Relaxed structures: MgZn7S4Se4

In MgZn7S4Se4, one S atom in 8 (site 2 of 4) was replaced by P, Te or I. All runs used one cell of 32 atoms, in which the atoms and the lattice relaxed.

MgZn7S4Se4 (Cm), relaxed in r2SCAN:
{"group": "Cm", "cell": {"a": 14.544, "b": 3.933, "c": 13.606, "beta": 117.7}, "sites": [["Mg", "2a", 0.2423, 0.5, 0.529], ["S", "2a", 0.1778, 0, 0.4144], ["S", "2a", 0.438, 0, 0.3834], ["S", "2a", 0.4384, 0.5, 0.1353], ["S", "2a", 0.4394, 0, 0.8902], ["Se", "2a", 0.1879, 0.5, 0.1791], ["Se", "2a", 0.1887, 0, 0.9307], ["Se", "2a", 0.1896, 0.5, 0.6812], ["Se", "2a", 0.4392, 0.5, 0.6364], ["Zn", "2a", 0.0006, 0.5, 0.5786], ["Zn", "2a", 0.2542, 0, 0.2966], ["Zn", "2a", 0.257, 0.5, 0.0471], ["Zn", "2a", 0.2572, 0, 0.798], ["Zn", "2a", 0.4951, 0.5, 0.328], ["Zn", "2a", 0.4962, 0, 0.0833], ["Zn", "2a", 0.4977, 0.5, 0.8386]]}

MgZn7S4Se4 (started in Cm), relaxed in PBEsol (doubtful: it relaxed to a cell whose proportions differ from the given one's by over 8%):
32
Lattice="-7.2284 -1.9552 -0.0101 0 7.8208 0.0004 -0.9348 1.9545 -11.9858" pbc="T T T"
Se -4.099 1.954 -11.161
Se -4.099 5.864 -11.161
S -7.982 1.955 -10.683
S -7.982 5.866 -10.683
Zn -1.916 1.955 -10.057
Zn -1.916 5.866 -10.057
Zn -5.93 1.954 -9.576
Zn -5.93 5.865 -9.576
Se -5.681 -0.001 -8.18
Se -5.681 3.909 -8.18
Se -2.35 1.955 -7.638
Se -2.35 5.866 -7.637
Zn -3.599 3.91 -6.937
Zn -3.599 7.821 -6.937
Mg -7.403 -0.001 -6.346
Mg -7.403 3.91 -6.346
S -7.183 1.954 -4.96
S -7.183 5.865 -4.96
S -3.918 0 -4.601
S -3.918 3.91 -4.601
Zn -5.085 1.955 -3.933
Zn -5.085 5.866 -3.933
Zn -1.811 3.91 -3.557
Zn -1.811 7.82 -3.556
Se -1.59 1.955 -2.147
Se -1.59 5.865 -2.147
S -5.488 1.956 -1.628
S -5.488 5.866 -1.628
Zn -6.648 0 -1.009
Zn -6.648 3.911 -1.009
Zn -3.423 1.955 -0.569
Zn -3.423 5.865 -0.569

MgZn7S4Se4 (started in Cm), relaxed in r2SCAN+D3(BJ)-ATM:
32
Lattice="-7.244 -1.9583 -0.0086 0 7.8332 0.0003 -0.9344 1.9579 -11.9994" pbc="T T T"
Se -4.105 1.958 -11.171
Se -4.105 5.874 -11.171
S -7.995 1.958 -10.691
S -7.995 5.875 -10.691
Zn -1.919 1.958 -10.064
Zn -1.919 5.875 -10.064
Zn -5.938 1.958 -9.582
Zn -5.938 5.874 -9.582
Se -5.694 -0.001 -8.18
Se -5.694 3.916 -8.18
Se -2.347 1.958 -7.638
Se -2.347 5.875 -7.638
Zn -3.603 3.917 -6.946
Zn -3.603 7.833 -6.946
Mg -7.417 0 -6.356
Mg -7.417 3.916 -6.356
S -7.204 1.958 -4.98
S -7.204 5.874 -4.98
S -3.927 0 -4.605
S -3.927 3.917 -4.605
Zn -5.102 1.958 -3.941
Zn -5.102 5.875 -3.941
Zn -1.813 3.916 -3.562
Zn -1.813 7.833 -3.562
Se -1.592 1.958 -2.151
Se -1.592 5.875 -2.151
S -5.499 1.959 -1.63
S -5.499 5.875 -1.63
Zn -6.664 0 -1.008
Zn -6.664 3.917 -1.008
Zn -3.428 1.958 -0.569
Zn -3.428 5.875 -0.569

MgZn7S4Se4 (Cm), relaxed in HSE03:
{"group": "Cm", "cell": {"a": 14.63, "b": 3.959, "c": 13.703, "beta": 117.76}, "sites": [["Mg", "2a", 0.2422, 0.5, 0.529], ["S", "2a", 0.1789, 0, 0.4155], ["S", "2a", 0.4385, 0, 0.3836], ["S", "2a", 0.4387, 0.5, 0.1356], ["S", "2a", 0.4394, 0, 0.8901], ["Se", "2a", 0.1881, 0.5, 0.1793], ["Se", "2a", 0.1888, 0, 0.9305], ["Se", "2a", 0.1896, 0.5, 0.6805], ["Se", "2a", 0.4387, 0.5, 0.6361], ["Zn", "2a", 0.0002, 0.5, 0.5786], ["Zn", "2a", 0.2543, 0, 0.2967], ["Zn", "2a", 0.2568, 0, 0.7973], ["Zn", "2a", 0.2569, 0.5, 0.047], ["Zn", "2a", 0.4957, 0.5, 0.3285], ["Zn", "2a", 0.4961, 0, 0.0832], ["Zn", "2a", 0.4975, 0.5, 0.8383]]}

MgZn7S4Se4 (Cm), relaxed in HSE06:
{"group": "Cm", "cell": {"a": 14.618, "b": 3.956, "c": 13.693, "beta": 117.76}, "sites": [["Mg", "2a", 0.2422, 0.5, 0.529], ["S", "2a", 0.1788, 0, 0.4155], ["S", "2a", 0.4385, 0, 0.3836], ["S", "2a", 0.4387, 0.5, 0.1356], ["S", "2a", 0.4394, 0, 0.8901], ["Se", "2a", 0.1881, 0.5, 0.1793], ["Se", "2a", 0.1888, 0, 0.9305], ["Se", "2a", 0.1896, 0.5, 0.6805], ["Se", "2a", 0.4388, 0.5, 0.6362], ["Zn", "2a", 0.0003, 0.5, 0.5786], ["Zn", "2a", 0.2543, 0, 0.2967], ["Zn", "2a", 0.2568, 0, 0.7973], ["Zn", "2a", 0.2569, 0.5, 0.047], ["Zn", "2a", 0.4957, 0.5, 0.3285], ["Zn", "2a", 0.4961, 0, 0.0833], ["Zn", "2a", 0.4975, 0.5, 0.8383]]}

P substituting for S (site 2 of 4) in MgZn7S4Se4 (Cm), 1 in 8, relaxed in r2SCAN:
32
Lattice="-7.2237 -1.9445 -0.02 -0.0197 7.8507 -0.0107 -0.9605 1.9813 -12.1578" pbc="T T T"
Se -4.144 2.017 -11.3
Se -4.145 5.939 -11.332
P -8.001 1.987 -10.884
S -8.016 5.916 -10.855
Zn -1.9 1.995 -10.196
Zn -1.92 5.86 -10.232
Zn -6.01 1.973 -9.683
Zn -5.967 5.909 -9.719
Se -5.675 0.015 -8.276
Se -5.688 3.952 -8.293
Se -2.366 5.912 -7.769
Se -2.361 1.961 -7.75
Zn -3.588 3.941 -7.042
Zn -3.617 7.851 -7.013
Mg -7.425 3.95 -6.456
Mg -7.415 0.02 -6.439
S -7.208 1.991 -5.064
S -7.222 5.908 -5.065
S -3.931 0.013 -4.667
S -3.928 3.945 -4.698
Zn -5.103 1.989 -4.008
Zn -5.118 5.893 -4.014
Zn -1.831 3.941 -3.612
Zn -1.842 7.858 -3.614
Se -1.613 1.976 -2.202
Se -1.605 5.903 -2.179
S -5.493 1.986 -1.696
S -5.496 5.904 -1.703
Zn -6.673 0.015 -1.003
Zn -6.645 3.947 -1.033
Zn -3.441 1.989 -0.596
Zn -3.447 5.927 -0.593

P substituting for S (site 2 of 4) in MgZn7S4Se4 (Cm), 1 in 8, relaxed in PBEsol (doubtful: it relaxed to a cell whose proportions differ from the given one's by over 8%):
32
Lattice="-7.1772 -1.9329 -0.026 -0.0204 7.8068 -0.0104 -0.9648 1.97 -12.1008" pbc="T T T"
Se -4.128 5.908 -11.284
Se -4.129 2.007 -11.249
P -7.961 1.975 -10.843
S -7.978 5.883 -10.814
Zn -1.899 1.981 -10.159
Zn -1.918 5.827 -10.191
Zn -5.944 5.877 -9.682
Zn -5.986 1.963 -9.644
Se -5.652 3.931 -8.268
Se -5.64 0.016 -8.25
Se -2.358 1.949 -7.727
Se -2.361 5.88 -7.745
Zn -3.57 3.919 -7.008
Zn -3.601 7.807 -6.975
Mg -7.375 0.021 -6.412
Mg -7.383 3.928 -6.428
S -7.158 1.981 -5.029
S -7.174 5.876 -5.031
S -3.905 3.923 -4.68
S -3.908 0.013 -4.646
Zn -5.066 1.979 -3.987
Zn -5.082 5.859 -3.995
Zn -1.825 3.919 -3.594
Zn -1.836 7.815 -3.596
Se -1.604 1.965 -2.189
Se -1.598 5.869 -2.167
S -5.461 1.975 -1.69
S -5.466 5.872 -1.699
Zn -6.627 0.014 -1.009
Zn -6.604 3.925 -1.033
Zn -3.424 1.978 -0.592
Zn -3.433 5.899 -0.591

P substituting for S (site 2 of 4) in MgZn7S4Se4 (Cm), 1 in 8, relaxed in HSE06:
32
Lattice="-7.2393 -1.9425 -0.0104 -0.0403 7.9193 -0.0182 -0.9552 2.0128 -12.2345" pbc="T T T"
Se -4.159 2.089 -11.362
Se -4.156 6.029 -11.403
P -8.026 2.031 -10.967
S -8.035 5.992 -10.924
Zn -1.919 5.927 -10.292
Zn -1.875 1.992 -10.234
Zn -5.979 5.978 -9.774
Zn -6.009 1.991 -9.696
Se -5.691 0.023 -8.305
Se -5.726 4.005 -8.337
Se -2.36 1.994 -7.788
Se -2.377 5.971 -7.815
Zn -3.603 3.986 -7.091
Zn -3.626 7.927 -7.062
Mg -7.429 0.044 -6.461
Mg -7.453 4.008 -6.485
S -7.238 2.034 -5.102
S -7.262 5.983 -5.106
S -3.946 0.03 -4.697
S -3.954 3.995 -4.733
Zn -5.122 2.023 -4.037
Zn -5.145 5.961 -4.046
Zn -1.845 3.988 -3.635
Zn -1.867 7.936 -3.642
Se -1.627 2.005 -2.225
Se -1.626 5.967 -2.202
S -5.517 2.025 -1.709
S -5.521 5.975 -1.72
Zn -6.684 0.029 -1.034
Zn -6.671 4.003 -1.043
Zn -3.458 2.044 -0.6
Zn -3.464 6.002 -0.589

Te substituting for S (site 2 of 4) in MgZn7S4Se4 (Cm), 1 in 8, relaxed in r2SCAN:
32
Lattice="-7.3335 -1.9829 -0.01 -0.0003 7.9324 0.0013 -0.9477 1.9811 -12.1372" pbc="T T T"
Se -4.154 1.953 -11.332
Se -4.237 5.97 -11.314
Te -8.09 1.996 -10.807
S -8.105 5.937 -10.812
Zn -2.032 1.834 -10.12
Zn -2.089 6.097 -10.122
Zn -6.043 5.95 -9.674
Zn -5.821 1.978 -9.57
Se -5.701 3.999 -8.239
Se -5.729 7.896 -8.218
Se -2.405 1.947 -7.674
Se -2.364 5.987 -7.674
Zn -3.598 3.988 -7.021
Zn -3.655 7.912 -6.934
Mg -7.516 -0.002 -6.425
Mg -7.475 3.967 -6.435
S -7.287 1.987 -5.05
S -7.305 5.944 -5.044
S -3.959 3.974 -4.679
S -3.992 -0.008 -4.611
Zn -5.152 2.009 -4.015
Zn -5.173 5.923 -4.024
Zn -1.831 3.981 -3.624
Zn -1.838 7.915 -3.604
Se -1.634 1.989 -2.231
Se -1.624 5.94 -2.175
S -5.534 2.015 -1.696
S -5.575 5.918 -1.714
Zn -6.714 0.008 -1.233
Zn -6.764 3.958 -1.028
Zn -3.452 1.984 -0.576
Zn -3.515 5.946 -0.611

Te substituting for S (site 2 of 4) in MgZn7S4Se4 (Cm), 1 in 8, relaxed in PBEsol (doubtful: it relaxed to a cell whose proportions differ from the given one's by over 8%):
32
Lattice="-7.2884 -1.9714 -0.0124 -0.0004 7.8872 0.0012 -0.9461 1.9699 -12.0731" pbc="T T T"
Se -4.132 1.942 -11.278
Se -4.215 5.937 -11.258
Te -8.046 1.985 -10.753
S -8.06 5.902 -10.764
Zn -2.023 1.821 -10.072
Zn -2.081 6.065 -10.072
Zn -6.015 5.917 -9.632
Zn -5.789 1.966 -9.523
Se -5.664 3.979 -8.207
Se -5.695 7.849 -8.185
Se -2.403 1.935 -7.643
Se -2.355 5.955 -7.641
Zn -3.578 3.967 -6.984
Zn -3.639 7.866 -6.893
Mg -7.475 -0.001 -6.391
Mg -7.428 3.944 -6.399
S -7.236 1.974 -5.009
S -7.257 5.911 -5.005
S -3.934 3.951 -4.658
S -3.968 -0.007 -4.584
Zn -5.115 1.998 -3.989
Zn -5.137 5.889 -4.001
Zn -1.823 3.959 -3.605
Zn -1.829 7.87 -3.585
Se -1.625 1.978 -2.218
Se -1.617 5.906 -2.162
S -5.499 2.004 -1.685
S -5.545 5.883 -1.705
Zn -6.67 0.01 -1.23
Zn -6.723 3.934 -1.027
Zn -3.431 1.973 -0.573
Zn -3.499 5.911 -0.611

Te substituting for S (site 2 of 4) in MgZn7S4Se4 (Cm), 1 in 8, relaxed in HSE03:
32
Lattice="-7.3759 -1.9962 -0.0036 -0.0001 7.9852 0.001 -0.9426 1.9948 -12.2161" pbc="T T T"
Se -4.17 1.968 -11.399
Se -4.25 6.01 -11.382
Te -8.126 2.008 -10.871
S -8.141 5.976 -10.876
Zn -2.031 1.848 -10.184
Zn -2.086 6.135 -10.184
Zn -6.065 5.99 -9.726
Zn -5.845 1.991 -9.62
Se -5.76 -0.036 -8.261
Se -5.734 4.026 -8.28
Se -2.406 1.962 -7.721
Se -2.367 6.025 -7.721
Zn -3.61 4.013 -7.063
Zn -3.663 7.966 -6.98
Mg -7.551 -0.002 -6.46
Mg -7.514 3.994 -6.469
S -7.332 2 -5.09
S -7.349 5.985 -5.084
S -3.983 4 -4.708
S -4.015 -0.007 -4.642
Zn -5.204 5.964 -4.05
Zn -5.184 2.021 -4.04
Zn -1.838 4.007 -3.647
Zn -1.844 7.97 -3.629
Se -1.642 2.002 -2.246
Se -1.633 5.981 -2.192
S -5.566 2.027 -1.705
S -5.606 5.957 -1.723
Zn -6.75 0.008 -1.232
Zn -6.801 3.984 -1.031
Zn -3.469 1.997 -0.575
Zn -3.531 5.986 -0.609

Te substituting for S (site 2 of 4) in MgZn7S4Se4 (Cm), 1 in 8, relaxed in HSE06:
32
Lattice="-7.3699 -1.9944 -0.0033 -0.0002 7.9783 0.001 -0.9414 1.993 -12.2066" pbc="T T T"
Se -4.166 1.966 -11.39
Se -4.247 6.005 -11.373
Te -8.119 2.006 -10.862
S -8.134 5.971 -10.867
Zn -2.029 1.847 -10.176
Zn -2.084 6.13 -10.177
Zn -6.06 5.985 -9.719
Zn -5.84 1.99 -9.613
Se -5.755 -0.036 -8.255
Se -5.729 4.022 -8.273
Se -2.404 1.96 -7.716
Se -2.365 6.02 -7.715
Zn -3.607 4.009 -7.058
Zn -3.66 7.959 -6.974
Mg -7.545 -0.002 -6.455
Mg -7.508 3.991 -6.464
S -7.326 1.998 -5.085
S -7.343 5.979 -5.079
S -3.979 3.996 -4.704
S -4.011 -0.007 -4.639
Zn -5.179 2.019 -4.037
Zn -5.199 5.959 -4.047
Zn -1.837 4.003 -3.643
Zn -1.843 7.963 -3.625
Se -1.641 2 -2.243
Se -1.632 5.976 -2.189
S -5.561 2.025 -1.704
S -5.601 5.952 -1.721
Zn -6.745 0.008 -1.231
Zn -6.796 3.98 -1.03
Zn -3.466 1.996 -0.574
Zn -3.528 5.981 -0.609

I substituting for S (site 2 of 4) in MgZn7S4Se4 (Cm), 1 in 8, relaxed in PBEsol (doubtful: it relaxed to a cell whose proportions differ from the given one's by over 8%):
32
Lattice="-7.3061 -1.987 0.0112 0.0012 7.944 -0.0023 -0.9101 1.9894 -12.1586" pbc="T T T"
Se -4.118 1.971 -11.358
Se -4.16 5.985 -11.339
S -7.982 5.955 -10.864
I -8.053 1.99 -10.805
Zn -2.074 1.662 -10.069
Zn -2.112 6.3 -10.066
Zn -5.951 5.966 -9.697
Zn -5.643 1.979 -9.496
Se -5.688 4.021 -8.246
Se -5.708 7.897 -8.22
Se -2.403 1.963 -7.672
Se -2.354 5.979 -7.67
Zn -3.593 3.995 -6.979
Zn -3.619 7.921 -6.929
Mg -7.484 -0.001 -6.382
Mg -7.439 3.973 -6.388
S -7.253 1.986 -5.018
S -7.261 5.958 -5.013
S -3.954 3.978 -4.659
S -3.966 -0.008 -4.625
Zn -5.112 2.001 -4.016
Zn -5.123 5.943 -4.02
Zn -1.826 3.994 -3.631
Zn -1.828 7.922 -3.62
Se -1.63 1.99 -2.234
Se -1.609 5.955 -2.185
S -5.51 2.013 -1.693
S -5.534 5.929 -1.704
Zn -6.64 0.006 -1.423
Zn -6.707 3.965 -1.063
Zn -3.439 2.001 -0.587
Zn -3.478 5.949 -0.622

I substituting for S (site 2 of 4) in MgZn7S4Se4 (Cm), 1 in 8, relaxed in r2SCAN+D3(BJ)-ATM (doubtful: this method may have relaxed the cell to another structure than the given one):
32
Lattice="-7.3286 -1.9754 0.004 0.0024 7.8926 -0.0001 -0.9235 1.973 -12.1883" pbc="T T T"
Se -4.161 1.965 -11.399
Se -4.147 5.936 -11.394
S -7.864 5.914 -10.975
I -0.829 3.938 -10.813
Zn -2.261 1.309 -10.016
Zn -2.271 6.6 -9.998
Zn -5.913 5.932 -9.738
Zn -5.762 1.959 -9.596
Se -5.694 3.978 -8.278
Se -5.696 7.857 -8.244
Se -2.379 1.965 -7.652
Se -2.348 5.917 -7.647
Zn -3.618 3.953 -6.994
Zn -3.61 7.875 -6.948
Mg -7.475 -0.001 -6.434
Mg -7.443 3.946 -6.443
S -7.266 1.976 -5.056
S -7.272 5.915 -5.054
S -3.96 3.948 -4.657
S -3.963 -0.008 -4.634
Zn -5.14 1.976 -4.035
Zn -5.146 5.91 -4.039
Zn -1.814 3.969 -3.645
Zn -1.812 7.87 -3.634
Se -1.621 1.975 -2.244
Se -1.609 5.917 -2.188
S -5.532 1.972 -1.73
S -5.548 5.911 -1.735
Zn -6.701 0.001 -1.295
Zn -6.709 3.936 -1.107
Zn -3.457 1.984 -0.612
Zn -3.504 5.917 -0.617

I substituting for S (site 2 of 4) in MgZn7S4Se4 (Cm), 1 in 8, relaxed in HSE06:
32
Lattice="-7.4013 -2.0029 0.0095 -0.0031 8.023 0.0027 -0.924 2.002 -12.3082" pbc="T T T"
Se -4.172 1.983 -11.487
Se -4.216 6.038 -11.471
S -8.079 6.012 -10.989
I -8.16 2.007 -10.936
Zn -2.115 1.648 -10.173
Zn -2.159 6.381 -10.174
Zn -6.024 6.021 -9.806
Zn -5.711 1.995 -9.604
Se -5.763 4.052 -8.329
Se -5.781 7.975 -8.303
Se -2.411 1.986 -7.745
Se -2.376 6.033 -7.746
Zn -3.638 4.029 -7.058
Zn -3.658 8.001 -7.011
Mg -7.57 0.001 -6.468
Mg -7.537 4.018 -6.478
S -7.362 2.013 -5.112
S -7.369 6.017 -5.101
S -4.021 -0.007 -4.687
S -4.01 4.018 -4.711
Zn -5.198 2.021 -4.077
Zn -5.208 6 -4.075
Zn -1.849 4.033 -3.675
Zn -1.855 8.003 -3.665
Se -1.649 2.008 -2.262
Se -1.64 6.016 -2.212
S -5.587 2.027 -1.729
S -5.612 5.996 -1.731
Zn -6.734 0.007 -1.448
Zn -6.809 4.004 -1.073
Zn -3.492 2.017 -0.593
Zn -3.531 6.011 -0.624
